Relaxed structures: MnFe2Ga

In MnFe2Ga, every Ga atom was replaced by Al, Cd or In. Each began in the structure of MnFe2Ga, and the atoms and the lattice relaxed within its symmetry.

MnFe2Ga (P4/mmm), spin-polarized, relaxed in PBEsol (VASP):
{"group": "P4/mmm", "cell": {"a": 3.545, "c": 3.677}, "sites": [["Fe", "2e", 0, 0.5, 0.5], ["Ga", "1c", 0.5, 0.5, 0], ["Mn", "1a", 0, 0, 0]]}

MnFe2Ga (P4/mmm), spin-polarized, relaxed in LDA (our DFT code):
{"group": "P4/mmm", "cell": {"a": 3.51, "c": 3.593}, "sites": [["Fe", "2e", 0, 0.5, 0.5], ["Ga", "1c", 0.5, 0.5, 0], ["Mn", "1a", 0, 0, 0]]}

MnFe2Ga (P4/mmm), spin-polarized, relaxed in r2SCAN (our DFT code) (doubtful):
{"group": "P4/mmm", "cell": {"a": 3.588, "c": 3.918}, "sites": [["Fe", "2e", 0, 0.5, 0.5], ["Ga", "1c", 0.5, 0.5, 0], ["Mn", "1a", 0, 0, 0]]}

MnFe2Ga (P4/mmm), spin-polarized, relaxed in HISS (our DFT code) (doubtful):
{"group": "P4/mmm", "cell": {"a": 3.858, "c": 3.803}, "sites": [["Fe", "2e", 0, 0.5, 0.5], ["Ga", "1c", 0.5, 0.5, 0], ["Mn", "1a", 0, 0, 0]]}

MnFe2Ga (P4/mmm), spin-polarized, relaxed in HSE06 (our DFT code) (doubtful):
{"group": "P4/mmm", "cell": {"a": 3.831, "c": 3.799}, "sites": [["Fe", "2e", 0, 0.5, 0.5], ["Ga", "1c", 0.5, 0.5, 0], ["Mn", "1a", 0, 0, 0]]}

MnFe2Al (P4/mmm), spin-polarized, relaxed in LDA (our DFT code):
{"group": "P4/mmm", "cell": {"a": 3.526, "c": 3.567}, "sites": [["Al", "1c", 0.5, 0.5, 0], ["Fe", "2e", 0, 0.5, 0.5], ["Mn", "1a", 0, 0, 0]]}

MnFe2Al (P4/mmm), spin-polarized, relaxed in r2SCAN (our DFT code) (doubtful):
{"group": "P4/mmm", "cell": {"a": 3.585, "c": 3.926}, "sites": [["Al", "1c", 0.5, 0.5, 0], ["Fe", "2e", 0, 0.5, 0.5], ["Mn", "1a", 0, 0, 0]]}

MnFe2Al (P4/mmm), spin-polarized, relaxed in HISS (our DFT code) (doubtful):
{"group": "P4/mmm", "cell": {"a": 3.875, "c": 3.805}, "sites": [["Al", "1c", 0.5, 0.5, 0], ["Fe", "2e", 0, 0.5, 0.5], ["Mn", "1a", 0, 0, 0]]}

MnFe2Al (P4/mmm), spin-polarized, relaxed in HSE06 (our DFT code) (doubtful):
{"group": "P4/mmm", "cell": {"a": 3.737, "c": 3.97}, "sites": [["Al", "1c", 0.5, 0.5, 0], ["Fe", "2e", 0, 0.5, 0.5], ["Mn", "1a", 0, 0, 0]]}

MnFe2Cd (P4/mmm), spin-polarized, relaxed in LDA (our DFT code) (doubtful):
{"group": "P4/mmm", "cell": {"a": 3.655, "c": 3.699}, "sites": [["Cd", "1c", 0.5, 0.5, 0], ["Fe", "2e", 0, 0.5, 0.5], ["Mn", "1a", 0, 0, 0]]}

MnFe2Cd (P4/mmm), spin-polarized, relaxed in HISS (our DFT code):
{"group": "P4/mmm", "cell": {"a": 4.006, "c": 4.053}, "sites": [["Cd", "1c", 0.5, 0.5, 0], ["Fe", "2e", 0, 0.5, 0.5], ["Mn", "1a", 0, 0, 0]]}

MnFe2Cd (P4/mmm), spin-polarized, relaxed in HSE06 (our DFT code):
{"group": "P4/mmm", "cell": {"a": 3.877, "c": 4.177}, "sites": [["Cd", "1c", 0.5, 0.5, 0], ["Fe", "2e", 0, 0.5, 0.5], ["Mn", "1a", 0, 0, 0]]}

MnFe2In (P4/mmm), spin-polarized, relaxed in LDA (our DFT code):
{"group": "P4/mmm", "cell": {"a": 3.696, "c": 3.703}, "sites": [["Fe", "2e", 0, 0.5, 0.5], ["In", "1c", 0.5, 0.5, 0], ["Mn", "1a", 0, 0, 0]]}

MnFe2In (P4/mmm), spin-polarized, relaxed in r2SCAN (our DFT code):
{"group": "P4/mmm", "cell": {"a": 3.788, "c": 4.074}, "sites": [["Fe", "2e", 0, 0.5, 0.5], ["In", "1c", 0.5, 0.5, 0], ["Mn", "1a", 0, 0, 0]]}

MnFe2In (P4/mmm), spin-polarized, relaxed in HISS (our DFT code) (doubtful):
{"group": "P4/mmm", "cell": {"a": 4.063, "c": 3.952}, "sites": [["Fe", "2e", 0, 0.5, 0.5], ["In", "1c", 0.5, 0.5, 0], ["Mn", "1a", 0, 0, 0]]}

MnFe2In (P4/mmm), spin-polarized, relaxed in HSE06 (our DFT code) (doubtful):
{"group": "P4/mmm", "cell": {"a": 3.939, "c": 4.101}, "sites": [["Fe", "2e", 0, 0.5, 0.5], ["In", "1c", 0.5, 0.5, 0], ["Mn", "1a", 0, 0, 0]]}

MnFe2Al (P4/mmm), held on the lattice of MnFe2Ga, spin-polarized, relaxed in PBEsol (VASP):
{"group": "P4/mmm", "cell": {"a": 3.545, "c": 3.677}, "sites": [["Al", "1c", 0.5, 0.5, 0], ["Fe", "2e", 0, 0.5, 0.5], ["Mn", "1a", 0, 0, 0]]}

MnFe2Al (P4/mmm), held on the lattice of MnFe2Ga, spin-polarized, relaxed in LDA (our DFT code):
{"group": "P4/mmm", "cell": {"a": 3.51, "c": 3.593}, "sites": [["Al", "1c", 0.5, 0.5, 0], ["Fe", "2e", 0, 0.5, 0.5], ["Mn", "1a", 0, 0, 0]]}

MnFe2Al (P4/mmm), held on the lattice of MnFe2Ga, spin-polarized, relaxed in r2SCAN (our DFT code) (doubtful):
{"group": "P4/mmm", "cell": {"a": 3.588, "c": 3.919}, "sites": [["Al", "1c", 0.5, 0.5, 0], ["Fe", "2e", 0, 0.5, 0.5], ["Mn", "1a", 0, 0, 0]]}

MnFe2Al (P4/mmm), held on the lattice of MnFe2Ga, spin-polarized, relaxed in HISS (our DFT code) (doubtful):
{"group": "P4/mmm", "cell": {"a": 3.858, "c": 3.8}, "sites": [["Al", "1c", 0.5, 0.5, 0], ["Fe", "2e", 0, 0.5, 0.5], ["Mn", "1a", 0, 0, 0]]}

MnFe2Al (P4/mmm), held on the lattice of MnFe2Ga, spin-polarized, relaxed in HSE06 (our DFT code) (doubtful):
{"group": "P4/mmm", "cell": {"a": 3.831, "c": 3.799}, "sites": [["Al", "1c", 0.5, 0.5, 0], ["Fe", "2e", 0, 0.5, 0.5], ["Mn", "1a", 0, 0, 0]]}
